Computed properties of CsAlSbH (R3m)

CsAlSbH was modelled from RbAlSbH (R3m) by replacing Rb by Cs.

The geometry is from r2SCAN (VASP, 520 eV cutoff) under symmetry constraints. Single-point runs followed with the hybrid HSE06 (VASP).

Computing times, on virtual CPUs of a shared Intel Xeon server
Method | k-points | One run
r2SCAN (VASP) | 8×8×8 | not given
r2SCAN+D3(BJ) (GPAW) | 8×8×8 | 5.5 min on 2 CPUs
B1WC (VASP) | 4×4×4 | not given
HSE06 (VASP) | 4×4×4 | not given
One run is the wall time to compute the 4-atom cell from scratch, at fixed geometry with those k-points, plus any analysis of its bands, orbitals and charges, which differs between methods.

Spin-orbit coupling is left out of the gap, though the crystal holds Sb. A mobility here is the drift mobility that phonons alone allow, with no impurities, defects or alloy disorder; a Hall mobility can be 0.6 to 2 times that. It is from the Boltzmann equation at the r2SCAN geometry, with bands fitted to a separate HSE06 run and spin–orbit coupling added. The phonons and couplings are PBEsol's, as the program for them takes no meta-GGA. The phonons are adjusted to match the speeds of sound and zone-centre vibrations of r2SCAN (VASP), and PBEsol's permittivity is lowered by a rule tuned to measured ones. In tests with r2SCAN the mobility was 0.7 to 1.2 times the highest measured one for the purest crystals (Si, Ge, GaAs and InP). Across 33 crystals this ratio was typically 1.3, as it was with PBEsol, and between 0.8 and 5 in four cases out of five. A change of under about 10% can be numerical. For electrons, two kinds of valley lie so close in energy that HSE06's usual error could change the mobility greatly.

The crystal is trigonal (R3m). Its primitive cell in extended XYZ format, in Å:
4
Lattice="2.2202 3.8456 0 -2.2202 3.8456 0 0 -2.5637 6.934" pbc="T T T"
H 0 2.564 5.489
Al 0 2.564 3.836
Cs 0 0 0.038
Sb 0 5.127 2.956

At 0 K, r2SCAN finds no imaginary vibration at the zone centre.

Property | r2SCAN | HSE06
Band gap (eV) | 2.08 | 2.37
Formation energy (eV/atom) | −0.459 | n/a
Volume per atom (Å³) | 29.60 | n/a
Electron mobility at 300 K (mean over directions), in cm²/(V s) | 108.9 | n/a

In r2SCAN the valence edge is mainly Sb p. PBEsol+SOC in the program GPAW disagrees on the band gap, giving 1.41 eV.